Crystal record: LuAuSi (P63mc)

This crystal was built from LaAuSi (P63mc) by replacing La by Lu.

PBEsol: plane-wave DFT (our DFT code), gave the structure
HSE06: hybrid DFT (our DFT code), relaxed for itself

Computing times, on virtual CPUs of a shared AMD EPYC server
Method | k-points | One run
PBEsol (our DFT code) | 10×10×5 | 33 s on 1 CPU
rSCAN (VASP) | 10×10×5 | not given
OFR2 (VASP) | 10×10×5 | not given
HSE06 (our DFT code) | 8×8×4 | 64 s on 4 CPUs
HISS+SOC (our DFT code) | 8×8×4 | 2.4 min on 16 CPUs
One run is the wall time to compute the 6-atom cell from scratch, at fixed geometry with those k-points, plus any analysis of its bands, orbitals and charges, which differs between methods.

The plasma energy is the unscreened one, from the bands' slopes on the Fermi surface, which was sampled on a fine grid of its own, and not on the k-mesh. It is not the plasmon's energy, which is shifted by transitions between bands. Among metals that have been measured, Drude fits to optical data mostly come within 10% of such values for simple and noble metals. They are up to about 40% lower for transition metals and their compounds, and lower still for strongly correlated ones. The mean over directions is a root mean square, and can be far from the value in any one direction: here the values in the basal plane and along c differ by a factor of up to 1.7. Spin-orbit coupling can matter with Au: in tests on metals with 5d elements, it lowered the plasma energy by 5% typically and 17% at most. The product ρλ of resistivity and mean free path follows from the Fermi surface alone, which was sampled on a fine grid of its own, and not on the k-mesh. It assumes one mean free path λ for all electrons, and gives neither ρ nor λ by itself. The smaller it is, the less resistivity a thin film's or wire's surfaces add. As a guide to real films it is rough: among metals that have been measured, fits to resistivity against thickness match it for some, and are larger for most, at times tenfold. The mean over directions is a harmonic one, and can be far from the value in any one direction: here the values in the basal plane and along c differ by a factor of up to 2.2. Spin-orbit coupling can matter with Au: in tests on W and Pt, it raised ρλ by 10 to 25%. HSE06 tends to make a metal's bands too wide and its moments too large, so a GGA is often nearer to measurement.

Method | Formation energy (eV/atom) | Volume per atom (Å³) | Drude plasma energy (mean over directions), in eV | Resistivity times mean free path, ρλ (mean over directions), in 10⁻¹⁶ Ω m²
PBEsol | −0.819 | 18.67 | 1.83 | 66.6
HSE06 | −0.821 | 19.29 | n/a | n/a

It has no band gap in PBEsol. It has none in HSE06 or HISS+SOC either.

A sample of this composition has been made, with a cell that fits P-6m2 (Fornasini et al., 1992).

At 0 K, PBEsol finds no imaginary vibration in a supercell of 192 atoms.

{"space_group": "P63mc (No. 186)", "abc_angstrom": [4.296, 4.296, 7.005], "angles": [90, 90, 120], "sites": [["Si", "2b", 0.6667, 0.3333, 0.2915], ["Lu", "2a", 0, 0, 0.0016], ["Au", "2b", 0.3333, 0.6667, 0.2132]]}